Mg5HgSTe2Se3 (Cm)

Mg5HgSTe2Se3 was derived from Cd5HgSTe5 (Cm; itself made from CdTe by substitution) by replacing Cd by Mg, then replacing 60% of the Te by Se in an ordered pattern.

Method
We optimised the atoms and lattice with plane-wave PBEsol in VASP, keeping the symmetry. We then ran the hybrid HSE06@PBE (GPAW) on the result. For comparison we relaxed it with the machine-learned potential MACE-MPA-0.

Computing times, on virtual CPUs of a shared server
Method | k-points | One run
PBEsol (VASP) | 6×6×3 | not given
GLLB-SC (GPAW) | 6×6×3 | 5 min on 4 CPUs
HSE06@PBE (GPAW) | 3×3×2 | 5 min on 4 CPUs
MACE-MPA-0 | n/a | under 1 s on 1 CPU
One run is the wall time to compute the 12-atom cell from scratch, at fixed geometry with those k-points, plus any analysis of its bands, orbitals and charges, which differs between methods.

Spin-orbit coupling is left out of the properties listed below, though the crystal holds Hg and Te. The formation energy's elemental references include the S8 molecule.

Structure
The crystal is monoclinic, Cm (No. 8), with a = 15.830 Å, b = 4.315 Å, c = 10.224 Å, β = 105.2°. Its sites are S 2a (0.4050, 0, 0.9317); Mg 2a (0.5486, 0, 0.1063), 2a (0.2774, 0, 0.0323), 2a (0.2154, 0, 0.4278), 2a (0.9568, 0, 0.3999), 2a (0.8947, 0, 0.8032); Se 2a (0.6818, 0, 0.9962), 2a (0.0670, 0, 0.2521), 2a (0.0063, 0, 0.6606); Te 2a (0.3518, 0, 0.3091), 2a (0.7388, 0, 0.6002); Hg 2a (0.6063, 0, 0.7306).

Properties
Property | Method and value
Band gap (eV) | PBEsol gives 1.33, HSE06@PBE gives 2.24
Formation energy (eV/atom) | PBEsol gives −0.935, MACE-MPA-0 gives −0.980
Volume per atom (Å³) | PBEsol gives 28.09, MACE-MPA-0 gives 29.38
Bulk modulus (GPa) | MACE-MPA-0 gives 41

In PBEsol the gap is direct; the valence edge is mainly Te p and Se p.

Stability
At 0 K, MACE-MPA-0 finds no imaginary vibration in a supercell of 24 atoms. Its PBEsol energy of mixing from Mg5HgSTe5 and Mg5HgSSe5 in the Cm structure is +21 meV/atom.